Relaxed structures: Zn3SiS2F6

In Zn3SiS2F6, every S atom was replaced by O or Se. Each began in the structure of Zn3SiS2F6, and the atoms and the lattice relaxed within its symmetry.

Zn3SiS2F6 (P-3m1), unstable to distortion according to a learned potential, relaxed in SCAN+rVV10 (VASP):
{"group": "P-3m1", "cell": {"a": 7.053, "c": 4.289}, "sites": [["F", "6i", 0.1142, 0.2284, 0.725], ["S", "2d", "1/3", "2/3", 0.8265], ["Si", "1b", 0, 0, 0.5], ["Zn", "3e", 0, 0.5, 0]]}

Zn3SiO2F6 (P-3m1), relaxed in rev-vdW-DF2 (VASP):
{"group": "P-3m1", "cell": {"a": 6.142, "c": 4.621}, "sites": [["F", "6i", 0.1323, 0.2647, 0.7127], ["O", "2d", "1/3", "2/3", 0.1158], ["Si", "1b", 0, 0, 0.5], ["Zn", "3e", 0, 0.5, 0]]}

Zn3SiO2F6 (P-3m1), relaxed in r2SCAN+D3(BJ) (VASP):
{"group": "P-3m1", "cell": {"a": 6.079, "c": 4.52}, "sites": [["F", "6i", 0.1323, 0.2647, 0.7152], ["O", "2d", "1/3", "2/3", 0.1235], ["Si", "1b", 0, 0, 0.5], ["Zn", "3e", 0, 0.5, 0]]}

Zn3SiO2F6 (P-3m1), relaxed in SCAN+rVV10 (VASP):
{"group": "P-3m1", "cell": {"a": 6.078, "c": 4.479}, "sites": [["F", "6i", 0.1323, 0.2645, 0.7167], ["O", "2d", "1/3", "2/3", 0.1231], ["Si", "1b", 0, 0, 0.5], ["Zn", "3e", 0, 0.5, 0]]}

Zn3SiSe2F6 (P-3m1), unstable to distortion according to a learned potential, relaxed in rev-vdW-DF2 (VASP):
{"group": "P-3m1", "cell": {"a": 7.248, "c": 4.433}, "sites": [["F", "6i", 0.1122, 0.2245, 0.721], ["Se", "2d", "1/3", "2/3", 0.7702], ["Si", "1b", 0, 0, 0.5], ["Zn", "3e", 0, 0.5, 0]]}

Zn3SiSe2F6 (P-3m1), unstable to distortion according to a learned potential, relaxed in r2SCAN+D3(BJ) (VASP):
{"group": "P-3m1", "cell": {"a": 7.199, "c": 4.324}, "sites": [["F", "6i", 0.1119, 0.2238, 0.7239], ["Se", "2d", "1/3", "2/3", 0.7719], ["Si", "1b", 0, 0, 0.5], ["Zn", "3e", 0, 0.5, 0]]}

Zn3SiSe2F6 (P-3m1), unstable to distortion according to a learned potential, relaxed in SCAN+rVV10 (VASP):
{"group": "P-3m1", "cell": {"a": 7.175, "c": 4.304}, "sites": [["F", "6i", 0.1122, 0.2243, 0.7247], ["Se", "2d", "1/3", "2/3", 0.7686], ["Si", "1b", 0, 0, 0.5], ["Zn", "3e", 0, 0.5, 0]]}

Zn3SiSe2F6 (P-3m1), held on the lattice of Zn3SiS2F6, relaxed in HSE06+D3 (VASP):
{"group": "P-3m1", "cell": {"a": 7.11, "c": 4.454}, "sites": [["F", "6i", 0.1122, 0.2245, 0.7183], ["Se", "2d", "1/3", "2/3", 0.7703], ["Si", "1b", 0, 0, 0.5], ["Zn", "3e", 0, 0.5, 0]]}

Zn3SiSe2F6 (P-3m1), held on the lattice of Zn3SiS2F6, relaxed in rev-vdW-DF2 (VASP):
{"group": "P-3m1", "cell": {"a": 7.11, "c": 4.417}, "sites": [["F", "6i", 0.1134, 0.2269, 0.7226], ["Se", "2d", "1/3", "2/3", 0.7564], ["Si", "1b", 0, 0, 0.5], ["Zn", "3e", 0, 0.5, 0]]}

Zn3SiSe2F6 (P-3m1), held on the lattice of Zn3SiS2F6, relaxed in r2SCAN+D3(BJ) (VASP):
{"group": "P-3m1", "cell": {"a": 7.068, "c": 4.318}, "sites": [["F", "6i", 0.113, 0.226, 0.7252], ["Se", "2d", "1/3", "2/3", 0.7581], ["Si", "1b", 0, 0, 0.5], ["Zn", "3e", 0, 0.5, 0]]}

Zn3SiSe2F6 (P-3m1), held on the lattice of Zn3SiS2F6, relaxed in SCAN+rVV10 (VASP):
{"group": "P-3m1", "cell": {"a": 7.053, "c": 4.289}, "sites": [["F", "6i", 0.1132, 0.2264, 0.7262], ["Se", "2d", "1/3", "2/3", 0.755], ["Si", "1b", 0, 0, 0.5], ["Zn", "3e", 0, 0.5, 0]]}
